Hexagonal YAgSi from first principles

This crystal was modelled from YCuSi (P63/mmc) by replacing Cu by Ag.

Method
Our DFT code relaxed the cell in PBEsol, with our DFT code's soft PAW datasets, plane waves to 420 eV, Gaussian smearing of 0.1 eV. A copy was also relaxed with the hybrid HSE06 (our DFT code), the machine-learned potential PET-OMat-S and r2SCAN (our DFT code).

Computing times, on virtual CPUs of a shared AMD EPYC server
Method | k-points | One run
PBEsol (our DFT code) | 10×10×5 | 24 s on 1 CPU
OFR2 (VASP) | 10×10×5 | not given
r2SCAN (our DFT code) | 10×10×5 | 21 s on 1 CPU
HSE06 (our DFT code) | 8×8×4 | 40 s on 4 CPUs
PET-OMat-S | n/a | under 1 s on 1 CPU
One run is the wall time to compute the 6-atom cell from scratch, at fixed geometry with those k-points, plus any analysis of its bands, orbitals and charges, which differs between methods.

A machine-learned potential finds that this structure, once disturbed, distorts and gains at least 10 meV per atom. HSE06 tends to make a metal's bands too wide and its moments too large, so a GGA is often nearer to measurement. The density of states is a broadened average over interpolated bands, and can be 20% or more from the value at the Fermi level itself.

Structure
The crystal is hexagonal (P63/mmc). Its primitive cell in fractional coordinates:
a, b, c = 4.329, 4.329, 7.395 Å; α, β, γ = 90°, 90°, 120°
Si 0.3333 0.6667 0.75
Si 0.6667 0.3333 0.25
Ag 0.3333 0.6667 0.25
Ag 0.6667 0.3333 0.75
Y 0 0 0
Y 0 0 0.5

Stability
At 0 K, PBEsol finds it unstable, with imaginary vibration at the zone centre (down to 110i cm⁻¹).

Properties
Property | PBEsol | HSE06 | PET-OMat-S | r2SCAN
Formation energy (eV/atom) | −0.616 | −0.607 | −0.562 | −0.605
Volume per atom (Å³) | 20.00 | 20.71 | 20.74 | 20.72
Bulk modulus (GPa) | 96 | 90 | 85 | 92
Density of states at E_F (states/eV per atom) | 0.38 | 0.21 | n/a | 0.32
Shear modulus (GPa) | 53 | 53 | 50 | 52
Debye temperature from elasticity (K) | 356 | 358 | 347 | 355
Highest phonon at Γ (cm⁻¹) | 312 | 303 | 299 | 307

It has no band gap in PBEsol, and the states at the Fermi level are mainly Y d. It has none in HSE06 either.